Crystal record: MgCd5Pt4Au2 (I4/mmm)

MgCd5Pt4Au2 was derived from Mg3Pt2Au (P4/mmm) by replacing 83.3% of the Mg by Cd in an ordered pattern.

Method
The geometry is from r2SCAN (our DFT code, 500 eV cutoff) under symmetry constraints. Values from PBEsol (our DFT code), the machine-learned potential PET-OMat-S and MS0 (VASP) follow a separate relaxation.

Computing times, on virtual CPUs of a shared AMD EPYC server
Method | k-points | One run
r2SCAN (our DFT code) | 7×7×7 | 97 s on 1 CPU
PBEsol (our DFT code) | 7×7×7 | 51 s on 1 CPU
r2SCAN+SOC (our DFT code) | 7×7×7 | 72 s on 4 CPUs
MS0 (VASP) | 7×7×7 | not given
PET-OMat-S | n/a | under 1 s on 1 CPU
One run is the wall time to compute the 12-atom cell from scratch, at fixed geometry with those k-points, plus any analysis of its bands, orbitals and charges, which differs between methods.

MS0 is the first meta-GGA “made simple”. The density of states is a broadened average over interpolated bands, and can be 20% or more from the value at the Fermi level itself.

Properties
Property | Method and value
Formation energy (eV/atom) | r2SCAN gives −0.414, PBEsol gives −0.362, PET-OMat-S gives −0.358, MS0 gives −0.346
Volume per atom (Å³) | r2SCAN gives 17.35, PBEsol gives 16.94, PET-OMat-S gives 17.91, MS0 gives 16.93
Bulk modulus (GPa) | PBEsol gives 143, PET-OMat-S gives 118
Density of states within 0.4 eV of E_F (states/eV per atom) | r2SCAN gives 0.26, PBEsol gives 0.28, MS0 gives 0.27
Shear modulus (GPa) | PBEsol gives 39, PET-OMat-S gives 36
Debye temperature from elasticity (K) | PBEsol gives 216, PET-OMat-S gives 210

It has no band gap in r2SCAN.

Stability
At 0 K, r2SCAN finds no imaginary vibration at the zone centre. Its r2SCAN energy of mixing from Mg3Pt2Au and Cd3Pt2Au in the P4/mmm structure is −5 meV/atom.

Structure
{"space_group": "I4/mmm (No. 139)", "abc_angstrom": [4.23, 4.23, 23.262], "angles": [90, 90, 90], "sites": [["Cd", "2a", 0, 0, 0], ["Mg", "2b", 0, 0, 0.5], ["Cd", "4e", 0, 0, 0.1601], ["Cd", "4e", 0, 0, 0.3395], ["Pt", "8g", 0, 0.5, 0.0789], ["Au", "4d", 0, 0.5, 0.25]]}